Computed properties of CsRbHfBr4I2 (Cm)

This crystal was built from Rb2TiBr4I2 (C2/m) by replacing Ti by Hf, then replacing 50% of the Rb by Cs in an ordered pattern.

How was it computed?
r2SCAN: meta-GGA DFT (our DFT code), gave the structure
HSE06: hybrid DFT (VASP), at the r2SCAN geometry
PBEsol: plane-wave DFT (our DFT code), relaxed for itself

Computing times, on virtual CPUs of a shared AMD EPYC server
Method | k-points | One run
r2SCAN (our DFT code) | 4×4×4 | 2.3 min on 1 CPU
PBEsol (our DFT code) | 4×4×4 | 72 s on 1 CPU
MS-PBEl (VASP) | 4×4×4 | not given
rSCAN (GPAW) | 4×4×4 | not given
B1WC (VASP) | 2×2×2 | not given
HSE06 (VASP) | 2×2×2 | not given
One run is the wall time to compute the 9-atom cell from scratch, at fixed geometry with those k-points, plus any analysis of its bands, orbitals and charges, which differs between methods.

Spin-orbit coupling is left out of the properties listed below, though the crystal holds I. The formation energy's elemental references include the Br2 molecule and the I2 molecule.

Where are the atoms?
The crystal is monoclinic (Cm). Its primitive cell in POSCAR format:
CsRbHfBr4I2
1.0
-3.9368 -3.9111 5.6709
3.9368 -3.9111 5.6709
0 7.9003 -0.0286
Hf Br Cs Rb I
1 4 1 1 2
Direct
0.0002 0.0002 0.0013
0.7747 0.2474 0.7811
0.2213 0.7571 0.2253
0.7571 0.2213 0.2253
0.2474 0.7747 0.7811
0.25 0.25 0.7609
0.7486 0.7486 0.2306
0.2535 0.2535 0.2729
0.7473 0.7473 0.7214

What is known of its stability?
At 0 K, r2SCAN finds a vibration that is very soft or unstable.

What does the calculation predict?
Property | r2SCAN | HSE06 | PBEsol
Band gap (eV) | 3.06 | 3.71 | 2.59
Formation energy (eV/atom) | −1.872 | n/a | −1.679
Volume per atom (Å³) | 39.10 | n/a | 37.06
Mean electronic permittivity | 3.33 | n/a | 3.79

In r2SCAN the gap is nearly direct; the valence edge is mainly I p and Br p; the conduction edge is mainly Hf d. MS-PBEl in the program VASP disagrees on the volume per atom, giving 44.96 Å³.